Relaxed structures: Ba2MgN6Ge6O6

In Ba2MgN6Ge6O6, a fraction x of the Ba atoms was replaced by Pb. Every composition used one cell of 21 atoms with 2 of these sites, and the atoms and the lattice relaxed.

BaPbMgN6Ge6O6 (R3), relaxed in PBEsol (VASP):
{"group": "R3", "cell": {"a": 8.215, "c": 16.245}, "sites": [["Ba", "3a", 0, 0, 0.7885], ["Ge", "9b", 0.0781, 0.4911, 0.2285], ["Ge", "9b", 0.1613, 0.7468, 0.1068], ["Mg", "3a", 0, 0, 0.9983], ["N", "9b", 0.0739, 0.4899, 0.1027], ["N", "9b", 0.158, 0.747, 0.2307], ["O", "9b", 0.0124, 0.2017, 0.9208], ["O", "9b", 0.1458, 0.6789, 0.7501], ["Pb", "3a", 0, 0, 0.1943]]}

BaPbMgN6Ge6O6 (R3), relaxed in r2SCAN (VASP):
{"group": "R3", "cell": {"a": 8.234, "c": 16.091}, "sites": [["Ba", "3a", 0, 0, 0.7849], ["Ge", "9b", 0.0784, 0.4907, 0.2289], ["Ge", "9b", 0.1612, 0.7462, 0.1064], ["Mg", "3a", 0, 0, 0.998], ["N", "9b", 0.0761, 0.4908, 0.1022], ["N", "9b", 0.159, 0.7456, 0.2315], ["O", "9b", 0.0122, 0.2026, 0.9212], ["O", "9b", 0.145, 0.6777, 0.7503], ["Pb", "3a", 0, 0, 0.1957]]}

Pb2MgN6Ge6O6 (R-3), relaxed in PBEsol (VASP):
{"group": "R-3", "cell": {"a": 8.337, "c": 16.41}, "sites": [["Ge", "18f", 0.0828, 0.2501, 0.5599], ["Mg", "3a", 0, 0, 0], ["N", "18f", 0.0778, 0.4963, 0.1039], ["O", "18f", 0.0045, 0.8136, 0.0821], ["Pb", "6c", 0, 0, 0.1895]]}

Pb2MgN6Ge6O6 (R-3), relaxed in r2SCAN (VASP):
{"group": "R-3", "cell": {"a": 8.332, "c": 16.171}, "sites": [["Ge", "18f", 0.0811, 0.2499, 0.5607], ["Mg", "3a", 0, 0, 0], ["N", "18f", 0.0796, 0.4958, 0.1029], ["O", "18f", 0.0025, 0.8118, 0.0824], ["Pb", "6c", 0, 0, 0.192]]}
